Relaxed structures: MgSnP2

In MgSnP2, one P atom in 18 (next to 1 Mg and 3 Sn) was replaced by C or O. All runs used one cell of 36 atoms, in which the atoms and the lattice relaxed.

C substituting for P (next to 1 Mg and 3 Sn) in MgSnP2 (P3m1), 1 in 18, spin-polarized, relaxed in PBE (VASP):
{"group": "R3m", "cell": {"a": 12.36, "c": 20.413}, "sites": [["C", "3a", 0, 0, 0.706], ["Mg", "3a", 0, 0, 0.1745], ["Mg", "3a", 0, 0, 0.5049], ["Mg", "3a", 0, 0, 0.8162], ["Mg", "18c", 0.0001, 0.3315, 0.5072], ["P", "3a", 0, 0, 0.0448], ["P", "3a", 0, 0, 0.3769], ["P", "9b", 0.2152, 0.1076, 0.8695], ["P", "9b", 0.2194, 0.1097, 0.5427], ["P", "9b", 0.2215, 0.443, 0.8716], ["P", "18c", 0.0015, 0.3306, 0.7108], ["Sn", "9b", 0.1967, 0.0983, 0.6636], ["Sn", "9b", 0.2207, 0.1104, 0.9904], ["Sn", "9b", 0.2216, 0.4431, 0.9917]]}

O substituting for P (next to 1 Mg and 3 Sn) in MgSnP2 (P3m1), 1 in 18, spin-polarized, relaxed in PBE (VASP):
{"group": "R3m", "cell": {"a": 12.466, "c": 20.103}, "sites": [["Mg", "3a", 0, 0, 0.1745], ["Mg", "3a", 0, 0, 0.5084], ["Mg", "3a", 0, 0, 0.813], ["Mg", "18c", 0.0021, 0.335, 0.1772], ["O", "3a", 0, 0, 0.7055], ["P", "3a", 0, 0, 0.0427], ["P", "3a", 0, 0, 0.3787], ["P", "9b", 0.2158, 0.1079, 0.8638], ["P", "9b", 0.2189, 0.1094, 0.5438], ["P", "9b", 0.2222, 0.4444, 0.87], ["P", "18c", 0.0043, 0.3356, 0.7118], ["Sn", "9b", 0.2119, 0.106, 0.6656], ["Sn", "9b", 0.2185, 0.1093, 0.9865], ["Sn", "9b", 0.2217, 0.1109, 0.3247]]}
